Relaxed structures: RuSi4P4

In RuSi4P4, every Si atom was replaced by Sn or Pb. Each began in the structure of RuSi4P4, and the atoms and the lattice relaxed within its symmetry.

RuSi4P4 (P1), relaxed in SOGGA11 (VASP):
9
Lattice="4.9283 -0.0041 -0.0048 1.8558 5.2972 0.0034 2.2717 -0.2874 5.7105" pbc="T T T"
Ru 0.004 0.001 0
P 4.133 2.145 0.688
Si 5.272 4.055 1.292
P 1.545 0.003 1.82
Si 2.808 1.722 2.466
P 6.247 3.24 3.226
Si 7.543 4.959 3.947
P 3.827 0.987 4.345
Si 4.868 2.904 5.042

RuSi4P4 (P1), relaxed in BLYP (SIESTA):
9
Lattice="5.0902 0.0048 0.0003 1.9265 5.491 -0.0036 2.3518 -0.3033 5.8929" pbc="T T T"
P 4.235 2.237 0.737
Si 5.442 4.197 1.333
P 1.615 0.008 1.894
Si 2.889 1.766 2.557
P 6.484 3.38 3.317
Si 7.8 5.141 4.059
P 3.979 1.039 4.468
Si 5.064 3.009 5.187
Ru 9.359 5.176 5.886

RuPb4P4 (P1), relaxed in PBEsol (our DFT code):
9
Lattice="5.576 -0.0051 -0.0534 2.0991 5.9631 0.0044 2.5153 -0.3036 6.4593" pbc="T T T"
Ru 0.173 0.279 0.079
P 4.848 2.263 0.644
Pb 5.976 4.614 1.386
P 1.558 -0.015 1.885
Pb 3.21 1.899 2.733
P 7.004 3.605 3.629
Pb 8.485 5.652 4.442
P 4.13 1.026 5.089
Pb 5.406 3.287 5.743

RuPb4P4 (P1), relaxed in SOGGA11 (VASP):
9
Lattice="5.5898 -0.0434 -0.0838 2.0635 5.9068 0.0232 2.4887 -0.2862 6.4895" pbc="T T T"
Ru 0.151 0.243 0.073
P 4.879 2.214 0.578
Pb 5.946 4.572 1.432
P 1.558 0.009 1.895
Pb 3.259 1.946 2.719
P 6.95 3.479 3.664
Pb 8.437 5.596 4.449
P 4.086 0.989 5.099
Pb 5.328 3.252 5.797

RuPb4P4 (P1), relaxed in HSE06 (our DFT code):
9
Lattice="5.571 0.004 -0.0307 2.107 5.9822 0.0038 2.5388 -0.3102 6.4505" pbc="T T T"
Ru 0.147 0.249 0.061
P 4.828 2.282 0.694
Pb 5.971 4.624 1.403
P 1.578 0.014 1.896
Pb 3.203 1.893 2.746
P 7.041 3.637 3.628
Pb 8.503 5.67 4.444
P 4.163 1.047 5.069
Pb 5.461 3.279 5.744

RuPb4P4 (P1), relaxed in BLYP (SIESTA):
9
Lattice="5.856 0.0514 -0.0426 2.2656 6.4936 0.0333 2.6547 -0.2786 6.8702" pbc="T T T"
Ru 0.285 0.542 0.161
P 5.09 2.514 0.772
Pb 6.355 5.045 1.459
P 1.595 0.008 1.961
Pb 3.311 2.018 2.969
P 7.413 4.031 3.849
Pb 8.957 6.159 4.754
P 4.37 1.161 5.45
Pb 5.757 3.578 6.057
